Magnetic moments of YFe3Sn2 (P-62m)

The starting structure is that of YNi3Sn2 (P-62m), with Ni replaced by Fe.

Method
VASP relaxed the atoms and the lattice in PBE, with PBE PAW potentials (Fe_pv, Y_sv, Sn_d), a 520 eV cutoff, Gaussian smearing of 0.1 eV and 3×3×6 k-points along the computed cell's own vectors. The spins are collinear and spin–orbit coupling is left out, so no moment has an orbital part. An atom's moment is the part within a sphere round it, so the atoms' moments needn't add up to the cell's. In a test, such moments on V to Ni lay typically 0.2 to 0.4 μB from measured ordered moments. In a test, a search of spin orders like the one below ended with antiparallel spins for three in four known antiferromagnets, and with parallel ones for seven in eight ferromagnets.

Computing times, on virtual CPUs of a shared server
Method | k-points | Work | Runs | Total CPU time
PBE (VASP) | 3×3×6 | 1 cell of 18 atoms, relaxed | 4 | 5.7 h
A total includes any relaxation, mostly from another method's geometry, and further runs for band edges, spin states, other properties or references, whose cells and meshes can differ.

The PBE formation energy is against the pure elements, each relaxed by the same method, and has no fitted corrections. In a test on known compounds, such values lay typically 0.05 eV per atom from measured enthalpies, and over 0.18 in one case of ten. It doesn't show whether the crystal is stable against other compounds.

Structure
The crystal is hexagonal (P-62m). Its 18-atom cell in extended XYZ format, in Å:
18
Lattice="9.4607 0 0 -4.7304 8.1932 0 0 0 4.2165" pbc="T T T"
Fe 0.049 2.882 0
Fe 2.21 6.794 0
Fe -2.259 6.71 0
Fe 4.779 5.311 0
Fe 6.941 1.399 0
Fe 2.471 1.483 0
Fe 6.643 0 2.108
Fe -3.321 5.753 2.108
Fe 1.409 2.441 2.108
Y 0 5.462 2.108
Y 4.73 2.731 2.108
Y 0 0 0
Sn 2.417 0 2.108
Sn -1.208 2.093 2.108
Sn 3.522 6.1 2.108
Sn 4.769 0 0
Sn -2.384 4.13 0
Sn 2.346 4.063 0

Spin moments in μB, in the same order of atoms:
PBE: 1.93 1.93 1.93 1.93 1.93 1.93 2.30 2.30 2.30 −0.19 −0.19 −0.25 −0.08 −0.08 −0.08 −0.08 −0.08 −0.08

Results
Net spin moment of the 18-atom cell: PBE gives 16.91 μB
Formation energy: PBE gives −0.133 eV/atom
Volume: PBE gives 18.16 Å³ per atom

In PBE the state given has parallel spins, and no gap or one of under 0.1 eV. Its spins started with sizes of 3 μB on Fe. The crystal was first relaxed from a start with parallel spins, and two other patterns of signs were then tried at that geometry. The first state is the one given. The nearest other had antiparallel spins that don't cancel, with a net moment of 5.31 μB for this cell, and lay 10 meV per atom of Fe above it. An order that wasn't tried may lie lower. The relaxation kept the symmetry of the atoms and their starting spins. Any distortions of under 0.02 Å were then averaged out.